Tetragonal Ba2HgCoO4 from first principles

Ba2HgCoO4 was built from Ba2HgZnO4 (P4/mmm; itself made from HgBa2CuO4 by substitution) by replacing Zn by Co.

How was it computed?
PBEsol: plane-wave DFT (VASP), gave the structure
PET-OMat-S: machine-learned potential, relaxed for itself

Computing times, on virtual CPUs of a shared server
Method | k-points | One run
PBEsol (VASP) | 10×10×4 | 3.7 min on 8 CPUs
PET-OMat-S | n/a | under 1 s on 1 CPU
One run is the wall time to compute the 8-atom cell from scratch, at fixed geometry with those k-points, plus any analysis of its bands, orbitals and charges, which differs between methods.

The density of states is a broadened average over interpolated bands, and can be 20% or more from the value at the Fermi level itself. PBEsol often misses the gap of magnetic compounds like this one. The spins were started parallel, and another order may lie lower.

Where are the atoms?
The crystal is tetragonal, P4/mmm (No. 123), with a = 3.756 Å, c = 9.905 Å. Its sites are O 2g (0, 0, 0.203), 2e (0, 1/2, 1/2); Co 1b (0, 0, 1/2); Ba 2h (1/2, 1/2, 0.296); Hg 1a (0, 0, 0).

What does the calculation predict?
Formation energy (eV/atom): PBEsol gives −1.714
Spin moment per atom (μB): PBEsol gives 0.23
Volume per atom (Å³): PBEsol gives 17.47, PET-OMat-S gives 19.28
Bulk modulus (GPa): PET-OMat-S gives 56
Density of states at E_F (states/eV per atom): PBEsol gives 0.36

It has no band gap in PBEsol, and the states at the Fermi level are mainly Co d.

What is known of its stability?
At 0 K, PET-OMat-S finds no imaginary vibration in a supercell of 32 atoms.